Relaxed structures: CdHg4Te5

In CdHg4Te5, every Te atom was replaced by S or Se. Each began in the structure of CdHg4Te5, and the atoms and the lattice relaxed within its symmetry.

CdHg4Se5 (Imm2), relaxed in LDA (SIESTA):
{"group": "Imm2", "cell": {"a": 4.327, "b": 21.521, "c": 6.053}, "sites": [["Cd", "2b", 0, 0.5, 0.9941], ["Hg", "4d", 0, 0.0982, 0.9987], ["Hg", "4d", 0, 0.301, 0.0065], ["Se", "2a", 0, 0, 0.7391], ["Se", "4d", 0, 0.2003, 0.7547], ["Se", "4d", 0, 0.4, 0.7485]]}
